Relaxed structures: HfZrO4

A uniaxial stress strained HfZrO4 along [001]. Positive strain is tensile. The atoms and the rest of the lattice relaxed, so that the only stress is the imposed one.

HfZrO4 (I41/a), -0.8% uniaxial strain along [001], relaxed in PBE (Quantum ESPRESSO):
{"group": "I4_1/a", "origin": 2, "cell": {"a": 5.112, "c": 10.436}, "sites": [["Hf", "4b", 0, 0.25, 0.625], ["O", "16f", 0.2461, 0.4971, 0.7766], ["Zr", "4a", 0, 0.25, 0.125]]}

HfZrO4 (I41/a), +0.8% uniaxial strain along [001], relaxed in PBE (Quantum ESPRESSO):
{"group": "I4_1/a", "origin": 2, "cell": {"a": 5.104, "c": 10.604}, "sites": [["Hf", "4b", 0, 0.25, 0.625], ["O", "16f", 0.2466, 0.4973, 0.7789], ["Zr", "4a", 0, 0.25, 0.125]]}

HfZrO4 (I41/a), +1.6% uniaxial strain along [001], relaxed in PBE (Quantum ESPRESSO):
{"group": "I4_1/a", "origin": 2, "cell": {"a": 5.101, "c": 10.689}, "sites": [["Hf", "4b", 0, 0.25, 0.625], ["O", "16f", 0.247, 0.4974, 0.78], ["Zr", "4a", 0, 0.25, 0.125]]}

HfZrO4 (I41/a), +1.6% uniaxial strain along [001], other dimensions held, relaxed in PBE (Quantum ESPRESSO):
{"group": "I4_1/a", "origin": 2, "cell": {"a": 5.108, "c": 10.689}, "sites": [["Hf", "4b", 0, 0.25, 0.625], ["O", "16f", 0.247, 0.4974, 0.7802], ["Zr", "4a", 0, 0.25, 0.125]]}
